Relaxed structures: AgAlSe2

In AgAlSe2, one Al atom in 10 was replaced by Ge or Cd. All runs used one cell of 40 atoms, in which the atoms and the lattice relaxed.

AgAlSe2 (I-42d), relaxed in r2SCAN+D3(BJ):
{"group": "I-42d", "cell": {"a": 5.972, "c": 10.854}, "sites": [["Ag", "4a", 0, 0, 0], ["Al", "4b", 0, 0, 0.5], ["Se", "8d", 0.2133, 0.25, 0.625]]}

Ge substituting for Al in AgAlSe2 (I-42d), 1 in 10, spin-polarized, relaxed in r2SCAN:
{"group": "I-4", "cell": {"a": 13.438, "c": 11.014}, "sites": [["Ag", "2a", 0, 0, 0], ["Ag", "2d", 0, 0.5, 0.75], ["Ag", "8g", 0.098, 0.3018, 0.4967], ["Ag", "8g", 0.1028, 0.7995, 0.2455], ["Al", "2c", 0, 0.5, 0.25], ["Al", "8g", 0.1015, 0.3007, 0.9991], ["Al", "8g", 0.1023, 0.7981, 0.7541], ["Ge", "2b", 0, 0, 0.5], ["Se", "8g", 0.0328, 0.6421, 0.1247], ["Se", "8g", 0.0414, 0.1659, 0.8766], ["Se", "8g", 0.0588, 0.1419, 0.3654], ["Se", "8g", 0.0648, 0.658, 0.6265], ["Se", "8g", 0.2383, 0.2439, 0.1211]]}

Ge substituting for Al in AgAlSe2 (I-42d), 1 in 10, spin-polarized, relaxed in PBEsol:
{"group": "I-4", "cell": {"a": 13.22, "c": 11.11}, "sites": [["Ag", "2a", 0, 0, 0], ["Ag", "2d", 0, 0.5, 0.75], ["Ag", "8g", 0.0982, 0.3012, 0.4968], ["Ag", "8g", 0.1023, 0.7996, 0.2459], ["Al", "2c", 0, 0.5, 0.25], ["Al", "8g", 0.1014, 0.3007, 0.9992], ["Al", "8g", 0.1022, 0.7979, 0.754], ["Ge", "2b", 0, 0, 0.5], ["Se", "8g", 0.0361, 0.6436, 0.1245], ["Se", "8g", 0.043, 0.1628, 0.8765], ["Se", "8g", 0.0573, 0.1441, 0.3659], ["Se", "8g", 0.0617, 0.6565, 0.6262], ["Se", "8g", 0.2412, 0.2457, 0.1216]]}

Ge substituting for Al in AgAlSe2 (I-42d), 1 in 10, spin-polarized, relaxed in r2SCAN+D3(BJ):
{"group": "I-4", "cell": {"a": 13.371, "c": 10.935}, "sites": [["Ag", "2a", 0, 0, 0], ["Ag", "2d", 0, 0.5, 0.75], ["Ag", "8g", 0.0978, 0.3019, 0.4967], ["Ag", "8g", 0.1031, 0.7994, 0.2455], ["Al", "2c", 0, 0.5, 0.25], ["Al", "8g", 0.1015, 0.3007, 0.999], ["Al", "8g", 0.1023, 0.7982, 0.7541], ["Ge", "2b", 0, 0, 0.5], ["Se", "8g", 0.0331, 0.6423, 0.1247], ["Se", "8g", 0.0415, 0.1655, 0.8765], ["Se", "8g", 0.0584, 0.1422, 0.3654], ["Se", "8g", 0.0646, 0.6579, 0.6265], ["Se", "8g", 0.2387, 0.244, 0.1209]]}

Ge substituting for Al in AgAlSe2 (I-42d), 1 in 10, spin-polarized, relaxed in HSE06:
{"group": "I-4", "cell": {"a": 13.46, "c": 11.064}, "sites": [["Ag", "2a", 0, 0, 0], ["Ag", "2d", 0, 0.5, 0.75], ["Ag", "8g", 0.0982, 0.3018, 0.4971], ["Ag", "8g", 0.1026, 0.7996, 0.2458], ["Al", "2c", 0, 0.5, 0.25], ["Al", "8g", 0.1013, 0.3007, 0.9992], ["Al", "8g", 0.1022, 0.798, 0.7541], ["Ge", "2b", 0, 0, 0.5], ["Se", "8g", 0.0325, 0.6419, 0.1248], ["Se", "8g", 0.0412, 0.1664, 0.8765], ["Se", "8g", 0.0592, 0.141, 0.3659], ["Se", "8g", 0.0653, 0.6582, 0.6263], ["Se", "8g", 0.2376, 0.2437, 0.1213]]}

Cd substituting for Al in AgAlSe2 (I-42d), 1 in 10, relaxed in r2SCAN:
{"group": "I-4", "cell": {"a": 13.424, "c": 11.058}, "sites": [["Ag", "2a", 0, 0, 0], ["Ag", "2d", 0, 0.5, 0.75], ["Ag", "8g", 0.0968, 0.3008, 0.4929], ["Ag", "8g", 0.1029, 0.798, 0.2428], ["Al", "2c", 0, 0.5, 0.25], ["Al", "8g", 0.1033, 0.3011, 0.998], ["Al", "8g", 0.1039, 0.7987, 0.7554], ["Cd", "2b", 0, 0, 0.5], ["Se", "8g", 0.0317, 0.6414, 0.123], ["Se", "8g", 0.0414, 0.1663, 0.8771], ["Se", "8g", 0.059, 0.1456, 0.3592], ["Se", "8g", 0.0639, 0.6587, 0.6272], ["Se", "8g", 0.2413, 0.245, 0.1192]]}

Cd substituting for Al in AgAlSe2 (I-42d), 1 in 10, relaxed in PBEsol:
{"group": "I-4", "cell": {"a": 13.223, "c": 11.121}, "sites": [["Ag", "2a", 0, 0, 0], ["Ag", "2d", 0, 0.5, 0.75], ["Ag", "8g", 0.0972, 0.301, 0.4937], ["Ag", "8g", 0.1032, 0.7977, 0.2432], ["Al", "2c", 0, 0.5, 0.25], ["Al", "8g", 0.1034, 0.3008, 0.9981], ["Al", "8g", 0.1036, 0.7992, 0.7545], ["Cd", "2b", 0, 0, 0.5], ["Se", "8g", 0.0346, 0.6429, 0.1229], ["Se", "8g", 0.0431, 0.163, 0.8767], ["Se", "8g", 0.057, 0.1477, 0.3608], ["Se", "8g", 0.0609, 0.6572, 0.6269], ["Se", "8g", 0.2438, 0.2462, 0.12]]}

Cd substituting for Al in AgAlSe2 (I-42d), 1 in 10, relaxed in r2SCAN+D3(BJ):
{"group": "I-4", "cell": {"a": 13.355, "c": 10.975}, "sites": [["Ag", "2a", 0, 0, 0], ["Ag", "2d", 0, 0.5, 0.75], ["Ag", "8g", 0.0964, 0.301, 0.4929], ["Ag", "8g", 0.1035, 0.7977, 0.2424], ["Al", "2c", 0, 0.5, 0.25], ["Al", "8g", 0.1035, 0.3011, 0.998], ["Al", "8g", 0.1038, 0.7989, 0.7554], ["Cd", "2b", 0, 0, 0.5], ["Se", "8g", 0.0319, 0.6415, 0.1229], ["Se", "8g", 0.0416, 0.1659, 0.8772], ["Se", "8g", 0.0584, 0.1459, 0.359], ["Se", "8g", 0.0636, 0.6586, 0.6274], ["Se", "8g", 0.2418, 0.245, 0.1189]]}

Cd substituting for Al in AgAlSe2 (I-42d), 1 in 10, relaxed in HSE06:
{"group": "I-4", "cell": {"a": 13.45, "c": 11.095}, "sites": [["Ag", "2a", 0, 0, 0], ["Ag", "2d", 0, 0.5, 0.75], ["Ag", "8g", 0.0973, 0.301, 0.4931], ["Ag", "8g", 0.1024, 0.7982, 0.2435], ["Al", "2c", 0, 0.5, 0.25], ["Al", "8g", 0.1032, 0.301, 0.998], ["Al", "8g", 0.1038, 0.7985, 0.7551], ["Cd", "2b", 0, 0, 0.5], ["Se", "8g", 0.0314, 0.6413, 0.1232], ["Se", "8g", 0.0412, 0.1667, 0.8769], ["Se", "8g", 0.0596, 0.1453, 0.3596], ["Se", "8g", 0.0644, 0.6588, 0.6269], ["Se", "8g", 0.2405, 0.2449, 0.1195]]}
